Li2AsBiO6 (R3)

Li2AsBiO6 was built from Li2NbBiO6 (R3; itself made from LiNbO3 by substitution) by replacing Nb by As.

Method
We optimised the atoms and lattice with plane-wave PBEsol, keeping the symmetry. We then ran the hybrid B3LYP on the result. For comparison we relaxed it with the machine-learned potential MACE-MPA-0 and r2SCAN+rVV10.

Computing times, on virtual CPUs of a shared Intel Xeon (Granite Rapids) server
Method | k-points | One run
PBEsol | 6×6×6 | 44 s on 1 CPU
r2SCAN+rVV10 | 6×6×6 | 36 s on 1 CPU
B3LYP | 3×3×3 | 43 s on 1 CPU
MACE-MPA-0 | n/a | under 1 s on 1 CPU
One run is the wall time to compute the 10-atom cell from scratch, at fixed geometry with those k-points, plus any analysis of its bands, orbitals and charges, which differs between methods.

Spin-orbit coupling is left out of the properties listed below, though the crystal holds Bi.

Structure
The crystal is trigonal (R3). Its primitive cell in extended XYZ format, in Å:
10
Lattice="2.5905 1.4956 4.7278 -2.5905 1.4956 4.7278 0 -2.9912 4.7278" pbc="T T T"
Li 0 0 8.902
Li 0 0 5.161
O -0.898 -1.731 6.006
O 1.948 0.088 6.006
O -1.05 1.643 6.006
O 1.129 1.474 8.19
O -1.841 0.241 8.19
O 0.712 -1.715 8.19
As 0 0 2.25
Bi 0 0 12.015

Bi has 6 O at 2.10 to 2.14 Å; As has 6 O at 1.83 to 1.90 Å.

Stability
At 0 K, MACE-MPA-0 finds no imaginary vibration in a supercell of 80 atoms.

Properties
Property | Method and value
Band gap (eV) | PBEsol gives 1.75, B3LYP gives 3.44, r2SCAN+rVV10 gives 2.22
Formation energy (eV/atom) | PBEsol gives −1.437
Volume per atom (Å³) | PBEsol gives 10.99, MACE-MPA-0 gives 11.43, r2SCAN+rVV10 gives 10.70
Bulk modulus (GPa) | MACE-MPA-0 gives 65
Harmonic-mean electron mass (m_e) | PBEsol gives 0.479, r2SCAN+rVV10 gives 0.507

In PBEsol the gap is indirect; the valence edge is mainly O p.